Relaxed structures: NbO

The outermost plane of Nb on both faces of a (110) film of NbO was replaced by Sb, Ta or W. The film has 20 atoms in its cell. They relaxed, at the in-plane lattice that an earlier step gave it.

A (110) film of NbO, about 10 Å thick, relaxed in PBEsol (Quantum ESPRESSO):
20
Lattice="4.1902 0 0 0 5.9259 0 0 0 21.8847" pbc="T T F"
Nb 0 0 6.68
O 2.095 2.963 6.669
Nb 2.095 1.471 7.909
Nb 2.095 4.455 7.909
O 0 1.505 7.978
O 0 4.421 7.978
O 2.095 0 9.487
Nb 0 2.963 9.47
O 0 1.481 10.942
Nb 2.095 1.481 10.942
O 0 4.444 10.942
Nb 2.095 4.444 10.942
Nb 0 0 12.415
O 2.095 2.963 12.398
O 0 1.458 13.906
O 0 4.468 13.906
Nb 2.095 1.492 13.975
Nb 2.095 4.434 13.975
O 2.095 0 15.215
Nb 0 2.963 15.205

A (110) film of NbO, about 10 Å thick, with Sb for the outermost Nb, relaxed in PBEsol (Quantum ESPRESSO):
20
Lattice="4.1902 0 0 0 5.9259 0 0 0 21.556" pbc="T T F"
Sb 0 0 6.032
O 2.095 2.963 6.511
Nb 2.095 1.479 7.73
Nb 2.095 4.447 7.73
O 0 1.543 7.91
O 0 4.383 7.91
O 2.095 0 9.291
Nb 0 2.963 9.297
O 0 1.481 10.778
Nb 2.095 1.481 10.778
O 0 4.444 10.778
Nb 2.095 4.444 10.778
Nb 0 0 12.259
O 2.095 2.963 12.265
O 0 1.42 13.646
O 0 4.506 13.646
Nb 2.095 1.484 13.826
Nb 2.095 4.442 13.826
O 2.095 0 15.045
Sb 0 2.963 15.524

A (110) film of NbO, about 10 Å thick, with Ta for the outermost Nb, relaxed in PBEsol (Quantum ESPRESSO):
20
Lattice="4.1902 0 0 0 5.9259 0 0 0 21.556" pbc="T T F"
Ta 0 0 6.539
O 2.095 2.963 6.51
Nb 2.095 1.471 7.744
Nb 2.095 4.455 7.744
O 0 1.502 7.799
O 0 4.424 7.799
O 2.095 0 9.328
Nb 0 2.963 9.314
O 0 1.481 10.778
Nb 2.095 1.481 10.778
O 0 4.444 10.778
Nb 2.095 4.444 10.778
Nb 0 0 12.242
O 2.095 2.963 12.228
O 0 1.461 13.757
Nb 2.095 1.492 13.812
Nb 2.095 4.434 13.812
O 0 4.465 13.757
O 2.095 0 15.046
Ta 0 2.963 15.017

A (110) film of NbO, about 10 Å thick, with W for the outermost Nb, relaxed in PBEsol (Quantum ESPRESSO):
20
Lattice="4.1902 0 0 0 5.9259 0 0 0 21.556" pbc="T T F"
O 2.095 2.963 6.504
W 0 0 6.611
Nb 2.095 1.471 7.728
Nb 2.095 4.455 7.728
O 0 1.538 7.794
O 0 4.388 7.794
O 2.095 0 9.33
Nb 0 2.963 9.304
O 0 1.481 10.778
Nb 2.095 1.481 10.778
O 0 4.444 10.778
Nb 2.095 4.444 10.778
O 2.095 2.963 12.226
Nb 0 0 12.252
O 0 1.425 13.762
Nb 2.095 1.492 13.828
Nb 2.095 4.434 13.828
O 0 4.501 13.762
W 0 2.963 14.945
O 2.095 0 15.052
